Relaxed structures: Ni6Sb

One point defect at a time was put into Ni6Sb: Sb-on-Ni antisite (site 1 of 3); Ni vacancy (site 2 of 3); Ni-on-Sb antisite. The perfect cell has 28 atoms. Its lattice was held, and the atoms relaxed.

Ni6Sb (P4/mmm), spin-polarized, relaxed in r2SCAN+rVV10:
{"group": "P4/mmm", "cell": {"a": 3.48, "c": 7.208}, "sites": [["Ni", "1a", 0, 0, 0], ["Ni", "1c", 0.5, 0.5, 0], ["Ni", "4i", 0, 0.5, 0.2384], ["Sb", "1b", 0, 0, 0.5]]}

A neutral Sb-on-Ni antisite (site 1 of 3) in Ni6Sb (P4/mmm), 28-atom cell, spin-polarized, relaxed in r2SCAN:
{"group": "I4/mmm", "cell": {"a": 6.993, "c": 14.443}, "sites": [["Ni", "2b", 0, 0, 0.5], ["Ni", "4c", 0, 0.5, 0], ["Ni", "8h", 0.2426, 0.2426, 0.5], ["Ni", "16n", 0, 0.2483, 0.38], ["Ni", "16n", 0, 0.2569, 0.1234], ["Sb", "2a", 0, 0, 0], ["Sb", "4d", 0, 0.5, 0.25], ["Sb", "4e", 0, 0, 0.2494]]}

A neutral Sb-on-Ni antisite (site 1 of 3) in Ni6Sb (P4/mmm), 28-atom cell, spin-polarized, relaxed in PBEsol:
{"group": "I4/mmm", "cell": {"a": 6.933, "c": 14.441}, "sites": [["Ni", "2b", 0, 0, 0.5], ["Ni", "4c", 0, 0.5, 0], ["Ni", "8h", 0.244, 0.244, 0.5], ["Ni", "16n", 0, 0.2484, 0.3787], ["Ni", "16n", 0, 0.2571, 0.1237], ["Sb", "2a", 0, 0, 0], ["Sb", "4d", 0, 0.5, 0.25], ["Sb", "4e", 0, 0, 0.2497]]}

A neutral Sb-on-Ni antisite (site 1 of 3) in Ni6Sb (P4/mmm), 28-atom cell, spin-polarized, relaxed in r2SCAN+rVV10:
{"group": "I4/mmm", "cell": {"a": 6.96, "c": 14.415}, "sites": [["Ni", "2b", 0, 0, 0.5], ["Ni", "4c", 0, 0.5, 0], ["Ni", "8h", 0.2426, 0.2426, 0.5], ["Ni", "16n", 0, 0.2483, 0.3798], ["Ni", "16n", 0, 0.2571, 0.1234], ["Sb", "2a", 0, 0, 0], ["Sb", "4d", 0, 0.5, 0.25], ["Sb", "4e", 0, 0, 0.2493]]}

A neutral Ni vacancy (site 2 of 3) in Ni6Sb (P4/mmm), 28-atom cell, spin-polarized, relaxed in r2SCAN:
{"group": "I4/mmm", "cell": {"a": 6.993, "c": 14.443}, "sites": [["Ni", "2b", 0, 0, 0.5], ["Ni", "4c", 0, 0.5, 0], ["Ni", "8h", 0.2486, 0.2486, 0], ["Ni", "16n", 0, 0.2457, 0.1162], ["Ni", "16n", 0, 0.251, 0.3806], ["Sb", "8f", 0.25, 0.25, 0.25]]}

A neutral Ni vacancy (site 2 of 3) in Ni6Sb (P4/mmm), 28-atom cell, spin-polarized, relaxed in PBEsol:
{"group": "I4/mmm", "cell": {"a": 6.933, "c": 14.441}, "sites": [["Ni", "2a", 0, 0, 0], ["Ni", "4c", 0, 0.5, 0], ["Ni", "8h", 0.2484, 0.2484, 0.5], ["Ni", "16n", 0, 0.246, 0.3826], ["Ni", "16n", 0, 0.2512, 0.1199], ["Sb", "8f", 0.25, 0.25, 0.25]]}

A neutral Ni vacancy (site 2 of 3) in Ni6Sb (P4/mmm), 28-atom cell, spin-polarized, relaxed in r2SCAN+rVV10:
{"group": "I4/mmm", "cell": {"a": 6.96, "c": 14.415}, "sites": [["Ni", "2a", 0, 0, 0], ["Ni", "4c", 0, 0.5, 0], ["Ni", "8h", 0.2483, 0.2483, 0.5], ["Ni", "16n", 0, 0.2455, 0.3837], ["Ni", "16n", 0, 0.251, 0.1194], ["Sb", "8f", 0.25, 0.25, 0.25]]}

A neutral Ni-on-Sb antisite in Ni6Sb (P4/mmm), 28-atom cell, spin-polarized, relaxed in r2SCAN:
{"group": "I4/mmm", "cell": {"a": 6.993, "c": 14.443}, "sites": [["Ni", "2a", 0, 0, 0], ["Ni", "4d", 0, 0.5, 0.25], ["Ni", "4e", 0, 0, 0.2488], ["Ni", "8f", 0.25, 0.25, 0.25], ["Ni", "16n", 0, 0.245, 0.1289], ["Ni", "16n", 0, 0.2507, 0.3691], ["Sb", "2b", 0, 0, 0.5], ["Sb", "4c", 0, 0.5, 0]]}

A neutral Ni-on-Sb antisite in Ni6Sb (P4/mmm), 28-atom cell, spin-polarized, relaxed in PBEsol:
{"group": "I4/mmm", "cell": {"a": 6.933, "c": 14.441}, "sites": [["Ni", "2a", 0, 0, 0], ["Ni", "4d", 0, 0.5, 0.25], ["Ni", "4e", 0, 0, 0.2494], ["Ni", "8f", 0.25, 0.25, 0.25], ["Ni", "16n", 0, 0.245, 0.1278], ["Ni", "16n", 0, 0.2506, 0.3698], ["Sb", "2b", 0, 0, 0.5], ["Sb", "4c", 0, 0.5, 0]]}

A neutral Ni-on-Sb antisite in Ni6Sb (P4/mmm), 28-atom cell, spin-polarized, relaxed in r2SCAN+rVV10:
{"group": "I4/mmm", "cell": {"a": 6.96, "c": 14.415}, "sites": [["Ni", "2a", 0, 0, 0], ["Ni", "4d", 0, 0.5, 0.25], ["Ni", "4e", 0, 0, 0.2489], ["Ni", "8f", 0.25, 0.25, 0.25], ["Ni", "16n", 0, 0.2451, 0.1287], ["Ni", "16n", 0, 0.2507, 0.3692], ["Sb", "2b", 0, 0, 0.5], ["Sb", "4c", 0, 0.5, 0]]}
